Computed properties of Cu3Fe (Fm-3m)

This crystal was derived from Ni3Sn (Fm-3m) by replacing Sn by Al, then replacing Al by Fe, then replacing Ni by Cu.

Method
GPAW relaxed the cell in PBE, with GPAW's PBE PAW data sets, plane waves to 600 eV, Gaussian smearing of 0.1 eV. A copy was also relaxed with the machine-learned potential MACE-MPA-0, r2SCAN (VASP) and AM05 (VASP).

Computing times, on virtual CPUs of a shared server
Method | k-points | One run
PBE (GPAW) | 12×12×12 | 1.9 min on 4 CPUs
AM05 (VASP) | 12×12×12 | not given
r2SCAN (VASP) | 12×12×12 | not given
MACE-MPA-0 | n/a | 1 s on 1 CPU
One run is the wall time to compute the 4-atom cell from scratch, at fixed geometry with those k-points, plus any analysis of its bands, orbitals and charges, which differs between methods.

The density of states is a broadened average over interpolated bands, and can be 20% or more from the value at the Fermi level itself. The Fermi velocity is from interpolated bands, which at times puts it 10 to 20% too low. Bulk Cu3Fe was computed with parallel spins. At its relaxed geometry under PBE, one antiparallel start ends about 175 meV per magnetic atom higher, and no other order was tried.

Structure
data_Cu3Fe
_symmetry_space_group_name_H-M 'Fm-3m'
_symmetry_Int_Tables_number 225
_cell_length_a 5.798
_cell_length_b 5.798
_cell_length_c 5.798
_cell_angle_alpha 90
_cell_angle_beta 90
_cell_angle_gamma 90
loop_
_atom_site_label
_atom_site_fract_x
_atom_site_fract_y
_atom_site_fract_z
Cu1 0 0 0.5
Cu2 0.25 0.25 0.25
Fe1 0 0 0

Stability
At 0 K, MACE-MPA-0 finds almost no stiffness against one strain. In PBE it is unstable against its elements.

Properties
Property | PBE | MACE-MPA-0 | r2SCAN | AM05
Formation energy (eV/atom) | 0.170 | 0.189 | n/a | 0.185
Spin moment per atom (μB) | 0.73 | n/a | 0.77 | 0.71
Volume per atom (Å³) | 12.18 | 12.14 | 11.75 | 11.44
Density of states at E_F (states/eV per atom) | 0.58 | n/a | 0.52 | 0.56
Mean Fermi velocity (10⁵ m/s) | 4.4 | n/a | 5.1 | 4.2

It has no band gap in PBE, and the states at the Fermi level are mainly Fe d and Cu d.